Relaxed structures: CrMnTe2

The crystal structure of CrMnTe2 was changed from Pmma to Pmc21 or P-3m1. The composition was held, and the atoms and the lattice relaxed within each structure's symmetry.

CrMnTe2 (P-3m1), spin-polarized, relaxed in PBEsol (GPAW):
{"group": "P-3m1", "cell": {"a": 4.077, "c": 5.786}, "sites": [["Cr", "1b", 0, 0, 0.5], ["Mn", "1a", 0, 0, 0], ["Te", "2d", "1/3", "2/3", 0.2546]]}
